Relaxed structures: VMoC

The amount of Re in VMoC was varied, by putting it in place of one Mo atom in cells of 27, 18 and 12 atoms. In each cell the atoms and the lattice relaxed.

VMoC (P3m1), relaxed in r2SCAN (our DFT code):
{"group": "P3m1", "cell": {"a": 2.97, "c": 4.562}, "sites": [["C", "1a", 0, 0, 0.7664], ["Mo", "1c", "2/3", "1/3", 0.4966], ["V", "1b", "1/3", "2/3", 0.0005]]}

VMoC (P3m1), relaxed in SOGGA11 (VASP):
{"group": "P3m1", "cell": {"a": 3.002, "c": 4.599}, "sites": [["C", "1a", 0, 0, 0.7592], ["Mo", "1c", "2/3", "1/3", 0.5025], ["V", "1b", "1/3", "2/3", 0.0018]]}

VMoC (P3m1), relaxed in HSE06 (our DFT code):
{"group": "P3m1", "cell": {"a": 2.951, "c": 4.522}, "sites": [["C", "1a", 0, 0, 0.7674], ["Mo", "1c", "2/3", "1/3", 0.4965], ["V", "1b", "1/3", "2/3", 0.9997]]}

Re substituting for Mo in VMoC (P3m1), 11.1% Re, relaxed in r2SCAN (our DFT code):
{"group": "R3m", "cell": {"a": 8.901, "c": 13.65}, "sites": [["C", "9b", 0.2219, 0.1109, 0.1447], ["C", "9b", 0.2221, 0.4442, 0.1442], ["C", "9b", 0.2221, 0.4443, 0.4774], ["Mo", "3a", 0, 0, 0.3877], ["Mo", "3a", 0, 0, 0.7206], ["Mo", "18c", 0.0015, 0.3346, 0.7208], ["Re", "3a", 0, 0, 0.0559], ["V", "9b", 0.1107, 0.2215, 0.8898], ["V", "9b", 0.1108, 0.5554, 0.8893], ["V", "9b", 0.111, 0.222, 0.5554]]}

Re substituting for Mo in VMoC (P3m1), 11.1% Re, relaxed in PBEsol (our DFT code):
{"group": "R3m", "cell": {"a": 8.856, "c": 13.574}, "sites": [["C", "9b", 0.2221, 0.111, 0.1445], ["C", "9b", 0.2221, 0.4443, 0.144], ["C", "9b", 0.2222, 0.4443, 0.4772], ["Mo", "3a", 0, 0, 0.3882], ["Mo", "3a", 0, 0, 0.7211], ["Mo", "18c", 0.0012, 0.3343, 0.7213], ["Re", "3a", 0, 0, 0.0562], ["V", "9b", 0.1106, 0.2212, 0.8895], ["V", "9b", 0.1109, 0.5555, 0.8889], ["V", "9b", 0.111, 0.222, 0.5551]]}

Re substituting for Mo in VMoC (P3m1), 11.1% Re, relaxed in SOGGA11 (VASP):
{"group": "R3m", "cell": {"a": 9.0, "c": 13.779}, "sites": [["C", "9b", 0.2213, 0.4426, 0.8096], ["C", "9b", 0.2221, 0.4443, 0.1418], ["C", "9b", 0.2222, 0.4443, 0.4751], ["Mo", "3a", 0, 0, 0.3897], ["Mo", "3a", 0, 0, 0.7225], ["Mo", "18c", 0.0012, 0.3342, 0.7232], ["Re", "3a", 0, 0, 0.0538], ["V", "9b", 0.11, 0.22, 0.8903], ["V", "9b", 0.1109, 0.2217, 0.5557], ["V", "9b", 0.111, 0.222, 0.2226]]}

Re substituting for Mo in VMoC (P3m1), 11.1% Re, relaxed in HSE06 (our DFT code):
{"group": "R3m", "cell": {"a": 8.842, "c": 13.531}, "sites": [["C", "9b", 0.2221, 0.4442, 0.1445], ["C", "9b", 0.2221, 0.4443, 0.4776], ["C", "9b", 0.2222, 0.1111, 0.1452], ["Mo", "3a", 0, 0, 0.3875], ["Mo", "3a", 0, 0, 0.7204], ["Mo", "18c", 0.0016, 0.3348, 0.7206], ["Re", "3a", 0, 0, 0.0557], ["V", "9b", 0.1107, 0.5554, 0.8892], ["V", "9b", 0.1108, 0.2216, 0.8896], ["V", "9b", 0.111, 0.222, 0.5552]]}

Re substituting for Mo in VMoC (P3m1), 16.7% Re, relaxed in r2SCAN (our DFT code):
{"group": "P31m", "cell": {"a": 5.139, "c": 9.083}, "sites": [["C", "3c", 0, 0.3333, 0.3821], ["C", "3c", 0, 0.3334, 0.8839], ["Mo", "1a", 0, 0, 0.7482], ["Mo", "2b", "1/3", "2/3", 0.2467], ["Mo", "2b", "1/3", "2/3", 0.7487], ["Re", "1a", 0, 0, 0.2502], ["V", "3c", 0, 0.6659, 0.4995], ["V", "3c", 0, 0.6681, 0.0017]]}

Re substituting for Mo in VMoC (P3m1), 16.7% Re, relaxed in PBEsol (our DFT code):
{"group": "P31m", "cell": {"a": 5.113, "c": 9.03}, "sites": [["C", "3c", 0, 0.3334, 0.3819], ["C", "3c", 0, 0.3335, 0.8835], ["Mo", "1a", 0, 0, 0.7489], ["Mo", "2b", "1/3", "2/3", 0.2476], ["Mo", "2b", "1/3", "2/3", 0.7493], ["Re", "1a", 0, 0, 0.2504], ["V", "3c", 0, 0.6663, 0.4992], ["V", "3c", 0, 0.6683, 0.0012]]}

Re substituting for Mo in VMoC (P3m1), 16.7% Re, relaxed in SOGGA11 (VASP):
{"group": "P31m", "cell": {"a": 5.197, "c": 9.169}, "sites": [["C", "3c", 0, 0.3336, 0.8801], ["C", "3c", 0, 0.3363, 0.3799], ["Mo", "1a", 0, 0, 0.7511], ["Mo", "2b", "1/3", "2/3", 0.2511], ["Mo", "2b", "1/3", "2/3", 0.7517], ["Re", "1a", 0, 0, 0.2465], ["V", "3c", 0, 0.6684, 0.5005], ["V", "3c", 0, 0.6692, 0.002]]}

Re substituting for Mo in VMoC (P3m1), 16.7% Re, relaxed in HSE06 (our DFT code):
{"group": "P31m", "cell": {"a": 5.107, "c": 8.999}, "sites": [["C", "3c", 0, 0.3333, 0.8843], ["C", "3c", 0, 0.3339, 0.3828], ["Mo", "1a", 0, 0, 0.7482], ["Mo", "2b", "1/3", "2/3", 0.2465], ["Mo", "2b", "1/3", "2/3", 0.7485], ["Re", "1a", 0, 0, 0.25], ["V", "3c", 0, 0.6659, 0.4992], ["V", "3c", 0, 0.6678, 0.0013]]}

Re substituting for Mo in VMoC (P3m1), 25% Re, relaxed in r2SCAN (our DFT code):
12
Lattice="-2.9635 -0.0001 -4.5362 2.9635 -0.0001 -4.5362 2.9635 -5.1323 -0.0002" pbc="T T T"
V 2.964 -5.124 -9.059
V 1.487 -2.57 -9.063
Re 2.964 -3.419 -6.801
Mo 1.486 -0.858 -6.827
C 1.481 -4.277 -5.602
C 4.446 -4.277 -5.602
C 0 -1.712 -5.595
C 2.964 -1.711 -5.593
V 1.476 -2.57 -4.527
V 0 -0.002 -4.544
Mo 2.964 -3.42 -2.294
Mo 1.478 -0.858 -2.291

Re substituting for Mo in VMoC (P3m1), 25% Re, relaxed in PBEsol (our DFT code):
12
Lattice="-2.9486 0.0004 -4.5106 2.9486 0.0004 -4.5106 2.9486 -5.1064 0.0004" pbc="T T T"
V 2.949 -5.096 -9.009
Re 2.949 -3.401 -6.759
Mo 1.478 -0.853 -6.783
C 1.472 -4.255 -5.572
C 4.425 -4.255 -5.572
C 0 -1.703 -5.567
C 2.949 -1.7 -5.563
V -1.468 -2.556 -4.503
V 1.468 -2.556 -4.503
V 0 -0.001 -4.52
Mo 2.949 -3.403 -2.275
Mo 1.471 -0.854 -2.272

Re substituting for Mo in VMoC (P3m1), 25% Re, relaxed in SOGGA11 (VASP):
12
Lattice="-2.9981 0.0002 -4.5825 2.9981 0.0002 -4.5825 2.9981 -5.1922 0.0003" pbc="T T T"
V 1.504 -2.6 -9.153
V 2.998 -5.181 -9.132
Re 2.998 -3.459 -6.897
Mo 1.505 -0.867 -6.863
C 1.485 -4.334 -5.679
C 4.511 -4.334 -5.679
C 0 -1.731 -5.686
C 2.998 -1.716 -5.673
V 2.998 -5.19 -4.587
V 1.494 -2.601 -4.571
Mo 2.998 -3.462 -2.284
Mo 1.493 -0.867 -2.281

Re substituting for Mo in VMoC (P3m1), 25% Re, relaxed in HSE06 (our DFT code):
12
Lattice="-2.9457 -0.0001 -4.4961 2.9457 -0.0001 -4.4961 2.9457 -5.1014 -0.0001" pbc="T T T"
V 2.946 -5.092 -8.981
Mo 1.477 -0.852 -6.768
Re 2.946 -3.399 -6.743
C 1.469 -4.253 -5.547
C 4.422 -4.253 -5.547
C 0 -1.701 -5.541
C 2.946 -1.697 -5.538
V -1.468 -2.554 -4.492
V 1.468 -2.554 -4.492
V 0 -0.003 -4.507
Mo 2.946 -3.399 -2.273
Mo 1.469 -0.852 -2.272
